Relaxed structures: PtNi3AuZn3

Biaxial strain was applied to PtNi3AuZn3 in the (100) plane. Positive strain is tensile. The atoms and the rest of the lattice relaxed, so that the only stress is the imposed one.

PtNi3AuZn3 (P-4m2), -1.6% biaxial strain in the (100) plane, relaxed in PBE (GPAW):
{"group": "Pmm2", "cell": {"a": 3.708, "b": 3.847, "c": 7.43}, "sites": [["Au", "1a", 0, 0, 0.4997], ["Ni", "1b", 0, 0.5, 0.2515], ["Ni", "1c", 0.5, 0, 0.7491], ["Ni", "1d", 0.5, 0.5, 0.4998], ["Pt", "1a", 0, 0, 0.0003], ["Zn", "1b", 0, 0.5, 0.7456], ["Zn", "1c", 0.5, 0, 0.253], ["Zn", "1d", 0.5, 0.5, 0.0008]]}

PtNi3AuZn3 (P-4m2), -0.8% biaxial strain in the (100) plane, relaxed in PBE (GPAW):
{"group": "Pmm2", "cell": {"a": 3.738, "b": 3.807, "c": 7.491}, "sites": [["Au", "1a", 0, 0, 0.4998], ["Ni", "1b", 0, 0.5, 0.2516], ["Ni", "1c", 0.5, 0, 0.7488], ["Ni", "1d", 0.5, 0.5, 0.4999], ["Pt", "1a", 0, 0, 0.0002], ["Zn", "1b", 0, 0.5, 0.7459], ["Zn", "1c", 0.5, 0, 0.2534], ["Zn", "1d", 0.5, 0.5, 0.0004]]}

PtNi3AuZn3 (P-4m2), +0.8% biaxial strain in the (100) plane, relaxed in PBE (GPAW):
{"group": "Pmm2", "cell": {"a": 3.728, "b": 3.798, "c": 7.611}, "sites": [["Au", "1a", 0, 0, 0.4998], ["Ni", "1b", 0, 0.5, 0.252], ["Ni", "1c", 0.5, 0, 0.7483], ["Ni", "1d", 0.5, 0.5, 0.5], ["Pt", "1a", 0, 0, 0.0001], ["Zn", "1b", 0, 0.5, 0.7459], ["Zn", "1c", 0.5, 0, 0.2533], ["Zn", "1d", 0.5, 0.5, 0.0005]]}

PtNi3AuZn3 (P-4m2), +1.6% biaxial strain in the (100) plane, relaxed in PBE (GPAW):
{"group": "Pmm2", "cell": {"a": 3.686, "b": 3.828, "c": 7.672}, "sites": [["Au", "1a", 0, 0, 0.4996], ["Ni", "1b", 0, 0.5, 0.2525], ["Ni", "1c", 0.5, 0, 0.7483], ["Ni", "1d", 0.5, 0.5, 0.4999], ["Pt", "1a", 0, 0, 0.0002], ["Zn", "1b", 0, 0.5, 0.7456], ["Zn", "1c", 0.5, 0, 0.2529], ["Zn", "1d", 0.5, 0.5, 0.0011]]}

PtNi3AuZn3 (P-4m2), +1.6% biaxial strain in the (100) plane, other dimensions held, relaxed in PBE (GPAW):
{"group": "Pmm2", "cell": {"a": 3.768, "b": 3.828, "c": 7.672}, "sites": [["Au", "1a", 0, 0, 0.4999], ["Ni", "1b", 0, 0.5, 0.252], ["Ni", "1c", 0.5, 0, 0.7484], ["Ni", "1d", 0.5, 0.5, 0.4999], ["Pt", "1a", 0, 0, 0.0001], ["Zn", "1b", 0, 0.5, 0.7457], ["Zn", "1c", 0.5, 0, 0.2536], ["Zn", "1d", 0.5, 0.5, 0.0005]]}
